Crystal record: Pt3Ni2Ge2Si3 (Cmmm)

Pt3Ni2Ge2Si3 was modelled from Co3Ni2Ge2Si3 (Cmmm; itself made from CoSi by substitution) by replacing Co by Pt.

Method
We optimised the atoms and lattice with plane-wave PBE+D3(BJ) in VASP, keeping the symmetry.

Computing times, on virtual CPUs of a shared server
Method | k-points | One run
PBE+D3(BJ) (VASP) | 12×8×8 | 2.1 min on 8 CPUs
r2SCAN+rVV10 (VASP) | 12×8×8 | 10 min on 8 CPUs
One run is the wall time to compute the 10-atom cell from scratch, at fixed geometry with those k-points, plus any analysis of its bands, orbitals and charges, which differs between methods.

An atom moved by 0.9 Å as the cell relaxed, so its bonds may not be those that it was built with. A machine-learned potential finds that this structure, once disturbed, distorts and gains at least 111 meV per atom. The density of states is a broadened average over interpolated bands, and can be 20% or more from the value at the Fermi level itself. The properties listed below are for a state with no moment on Ni.

Structure
Orthorhombic, Cmmm (No. 65), with a = 3.917 Å, b = 27.532 Å, c = 2.696 Å
Si 4j (0, 0.3808, 1/2), 2d (0, 0, 1/2)
Pt 4i (0, 0.0838, 0), 2b (0, 1/2, 0)
Ni 4i (0, 0.3113, 0)
Ge 4j (0, 0.2122, 1/2)

Properties
Method | Formation energy (eV/atom) | Volume per atom (Å³) | Density of states at E_F (states/eV per atom)
PBE+D3(BJ) | −0.305 | 14.54 | 0.41

It has no band gap in PBE+D3(BJ), and the states at the Fermi level are mainly Pt d and Ni d.